Tetragonal Cr2ZnGa from first principles

This crystal was built from Fe2ZnGa (I4/mmm) by replacing Fe by Cr.

We optimised the atoms and lattice with plane-wave PBEsol in our DFT code, keeping the symmetry. For comparison we relaxed it with the machine-learned potential PET-OMat-S.

Computing times, on virtual CPUs of a shared AMD EPYC server
Method | k-points | One run
PBEsol (our DFT code) | 9×9×2 | 86 s on 1 CPU
r2SCAN (VASP) | 9×9×2 | not given
PET-OMat-S | n/a | under 1 s on 1 CPU
PBEsol+DMFT (w2dynamics) | 10×10×10 | not given
One run is the wall time to compute the 16-atom cell from scratch, at fixed geometry with those k-points, plus any analysis of its bands, orbitals and charges, which differs between methods. DMFT's k-points and times are for primitive cells, which can have fewer atoms, and one run covers its bands and all the iterations of its loop.

Bulk Cr2ZnGa was computed with one antiparallel order, which can lower its symmetry. At its relaxed geometry under PBEsol, the parallel order ends within 15 meV per magnetic atom, so the true order is left open.

The crystal is tetragonal (I4/mmm). Its 16-atom cell in fractional coordinates:
a, b, c = 3.754, 3.754, 14.729 Å; α, β, γ = 90°, 90°, 90°
Cr 0.5 0 0
Cr 0 0.5 0
Cr 0.5 0.5 0.397
Cr 0 0 0.103
Cr 0 0.5 0.5
Cr 0.5 0 0.5
Cr 0 0 0.897
Cr 0.5 0.5 0.603
Zn 0 0.5 0.25
Zn 0.5 0 0.25
Zn 0.5 0 0.75
Zn 0 0.5 0.75
Ga 0.5 0.5 0.1204
Ga 0 0 0.3796
Ga 0 0 0.6204
Ga 0.5 0.5 0.8796

Formation energy (eV/atom): PET-OMat-S gives 0.122
Volume per atom (Å³): PET-OMat-S gives 13.50
Bulk modulus (GPa): PET-OMat-S gives 82

The hybrid HSE06 in our DFT code has no result, as its electronic state failed the program's own checks. The hybrid HISS in our DFT code has no result, as its electronic state failed the program's own checks. Dynamical mean-field theory (PBEsol+DMFT in w2dynamics; U = 4.5 eV and J = 0.7 eV on Cr d) describes the paramagnet at 600 K. Such results depend on U and J. The paramagnet is a Fermi liquid. It has a mass enhancement of 1.4 and no large unscreened d moment.

At 0 K, PBEsol finds no imaginary vibration at the zone centre. In PBEsol it is unstable against its elements.